Relaxed structures: InB3N4

In InB3N4, every In atom was replaced by Al or As. Each began in the structure of InB3N4, and the atoms and the lattice relaxed within its symmetry.

InB3N4 (P-43m), relaxed in PBE+D3(BJ) (VASP):
{"group": "P-43m", "cell": {"a": 4.004}, "sites": [["B", "3c", 0, 0.5, 0.5], ["In", "1a", 0, 0, 0], ["N", "4e", 0.2841, 0.2841, 0.2841]]}

InB3N4 (P-43m), relaxed in rev-vdW-DF2 (CP2K):
{"group": "P-43m", "cell": {"a": 4.034}, "sites": [["B", "3c", 0, 0.5, 0.5], ["In", "1a", 0, 0, 0], ["N", "4e", 0.2842, 0.2842, 0.2842]]}

AlB3N4 (P-43m), relaxed in PBE+D3(BJ) (VASP):
{"group": "P-43m", "cell": {"a": 3.818}, "sites": [["Al", "1a", 0, 0, 0], ["B", "3c", 0, 0.5, 0.5], ["N", "4e", 0.2686, 0.2686, 0.2686]]}

AlB3N4 (P-43m), relaxed in rev-vdW-DF2 (CP2K):
{"group": "P-43m", "cell": {"a": 3.837}, "sites": [["Al", "1a", 0, 0, 0], ["B", "3c", 0, 0.5, 0.5], ["N", "4e", 0.2679, 0.2679, 0.2679]]}

AsB3N4 (P-43m), held on the lattice of InB3N4, relaxed in PBEsol (Quantum ESPRESSO):
{"group": "P-43m", "cell": {"a": 4.0}, "sites": [["As", "1a", 0, 0, 0], ["B", "3c", 0, 0.5, 0.5], ["N", "4e", 0.2829, 0.2829, 0.2829]]}
